Relaxed structures: CdGePAs

In CdGePAs, every As atom was replaced by Sb or Bi. Each began in the structure of CdGePAs, and the atoms and the lattice relaxed within its symmetry.

CdGePAs (I212121), relaxed in optB88-vdW (VASP):
{"group": "I2_12_12_1", "cell": {"a": 5.881, "b": 5.975, "c": 11.282}, "sites": [["As", "4a", 0.23, 0, 0.25], ["Cd", "4c", 0, 0.25, 0.6156], ["Ge", "4c", 0, 0.25, 0.1222], ["P", "4b", 0.25, 0.4662, 0]]}

CdGePAs (I212121), relaxed in r2SCAN+rVV10 (our DFT code):
{"group": "I2_12_12_1", "cell": {"a": 5.801, "b": 5.885, "c": 11.025}, "sites": [["As", "4a", 0.2257, 0, 0.25], ["Cd", "4c", 0, 0.25, 0.616], ["Ge", "4c", 0, 0.25, 0.1221], ["P", "4b", 0.25, 0.4634, 0]]}

CdGePSb (I212121), relaxed in r2SCAN+rVV10 (our DFT code):
{"group": "I2_12_12_1", "cell": {"a": 5.929, "b": 6.136, "c": 11.589}, "sites": [["Cd", "4c", 0, 0.25, 0.6032], ["Ge", "4c", 0, 0.25, 0.1145], ["P", "4b", 0.25, 0.46, 0], ["Sb", "4a", 0.2386, 0, 0.25]]}

CdGePSb (I212121), relaxed in HSE06 (our DFT code):
{"group": "I2_12_12_1", "cell": {"a": 5.965, "b": 6.158, "c": 11.638}, "sites": [["Cd", "4c", 0, 0.25, 0.6052], ["Ge", "4c", 0, 0.25, 0.1139], ["P", "4b", 0.25, 0.46, 0], ["Sb", "4a", 0.2355, 0, 0.25]]}

CdGePBi (I212121), relaxed in optB88-vdW (VASP):
{"group": "I2_12_12_1", "cell": {"a": 5.914, "b": 6.347, "c": 12.309}, "sites": [["Bi", "4a", 0.2355, 0, 0.75], ["Cd", "4c", 0, 0.25, 0.5888], ["Ge", "4c", 0, 0.25, 0.1166], ["P", "4b", 0.25, 0.4559, 0]]}

CdGePBi (I212121), relaxed in r2SCAN+rVV10 (our DFT code):
{"group": "I2_12_12_1", "cell": {"a": 5.85, "b": 6.264, "c": 11.989}, "sites": [["Bi", "4a", 0.2408, 0, 0.75], ["Cd", "4c", 0, 0.25, 0.589], ["Ge", "4c", 0, 0.25, 0.1156], ["P", "4b", 0.25, 0.4535, 0]]}

CdGePBi (I212121), relaxed in HSE06 (our DFT code):
{"group": "I2_12_12_1", "cell": {"a": 5.922, "b": 6.276, "c": 12.013}, "sites": [["Bi", "4a", 0.2469, 0, 0.75], ["Cd", "4c", 0, 0.25, 0.5922], ["Ge", "4c", 0, 0.25, 0.1145], ["P", "4b", 0.25, 0.4546, 0]]}

CdGePBi (I212121), relaxed in LDA (CP2K):
{"group": "I2_12_12_1", "cell": {"a": 5.8, "b": 6.182, "c": 11.867}, "sites": [["Bi", "4a", 0.2429, 0, 0.75], ["Cd", "4c", 0, 0.25, 0.5916], ["Ge", "4c", 0, 0.25, 0.1155], ["P", "4b", 0.25, 0.4561, 0]]}

CdGePSb (I212121), held on the lattice of CdGePAs, relaxed in PBEsol (our DFT code):
{"group": "I2_12_12_1", "cell": {"a": 5.775, "b": 5.863, "c": 11.093}, "sites": [["Cd", "4c", 0, 0.25, 0.5972], ["Ge", "4c", 0, 0.25, 0.1169], ["P", "4b", 0.25, 0.4607, 0], ["Sb", "4a", 0.248, 0, 0.25]]}

CdGePSb (I212121), held on the lattice of CdGePAs, relaxed in r2SCAN+rVV10 (our DFT code):
{"group": "I2_12_12_1", "cell": {"a": 5.801, "b": 5.885, "c": 11.024}, "sites": [["Cd", "4c", 0, 0.25, 0.5982], ["Ge", "4c", 0, 0.25, 0.1161], ["P", "4b", 0.25, 0.459, 0], ["Sb", "4a", 0.2439, 0, 0.25]]}

CdGePSb (I212121), held on the lattice of CdGePAs, relaxed in HSE06 (our DFT code):
{"group": "I2_12_12_1", "cell": {"a": 5.828, "b": 5.907, "c": 11.091}, "sites": [["Cd", "4c", 0, 0.25, 0.6006], ["Ge", "4c", 0, 0.25, 0.1152], ["P", "4b", 0.25, 0.4599, 0], ["Sb", "4a", 0.2406, 0, 0.25]]}
